Crystal record: TaW2Ti4Mo2 (C2/m)

This crystal was derived from TaW2Mo6 (C2/m) by replacing 66.7% of the Mo by Ti in an ordered pattern.

How was it computed?
Our DFT code relaxed the cell in r2SCAN, with our DFT code's soft PAW datasets, plane waves to 500 eV, Gaussian smearing of 0.1 eV. A copy was also relaxed with the hybrid HSE06 (our DFT code), PBEsol (our DFT code) and the machine-learned potential PET-OMAD-S.

Computing times, on virtual CPUs of a shared AMD EPYC server
Method | k-points | One run
r2SCAN (our DFT code) | 8×8×7 | 2.7 min on 1 CPU
r2SCAN (VASP) | 8×8×7 | not given
PBEsol (our DFT code) | 8×8×7 | 96 s on 1 CPU
SCAN+rVV10 (VASP) | 8×8×7 | not given
HSE06 (our DFT code) | 8×8×7 | 1.7 min on 16 CPUs
PET-OMAD-S | n/a | under 1 s on 1 CPU
One run is the wall time to compute the 9-atom cell from scratch, at fixed geometry with those k-points, plus any analysis of its bands, orbitals and charges, which differs between methods.

HSE06 tends to make a metal's bands too wide and its moments too large, so a GGA is often nearer to measurement. The density of states is a broadened average over interpolated bands, and can be 20% or more from the value at the Fermi level itself.

Where are the atoms?
The crystal is monoclinic (C2/m). Its primitive cell in extended XYZ format, in Å:
9
Lattice="6.5211 -2.2648 -0.0546 6.5211 2.2648 -0.0546 -1.9448 0 4.9785" pbc="T T T"
Mo 2.681 0 0.456
Mo 8.416 0 4.413
Ti 3.03 0 3.193
Ti 8.068 0 1.676
Ti 5.278 0 1.071
Ti 5.819 0 3.799
Ta 0 0 0
W 0.306 0 2.762
W 10.791 0 2.107

What does the calculation predict?
Formation energy (eV/atom): r2SCAN gives −0.050, HSE06 gives −0.020, PBEsol gives −0.065, PET-OMAD-S gives −0.066
Volume per atom (Å³): r2SCAN gives 16.29, HSE06 gives 16.25, PBEsol gives 15.88, PET-OMAD-S gives 15.86
Bulk modulus (GPa): PET-OMAD-S gives 170
Density of states within 0.4 eV of E_F (states/eV per atom): r2SCAN gives 1.12, HSE06 gives 0.84, PBEsol gives 1.18

It has no band gap in r2SCAN. It has none in HSE06 either.

What is known of its stability?
At 0 K, PET-OMAD-S finds no imaginary vibration in a supercell of 72 atoms. Its r2SCAN energy of mixing from TaW2Mo6 and TaW2Ti6 in the C2/m structure is −50 meV/atom.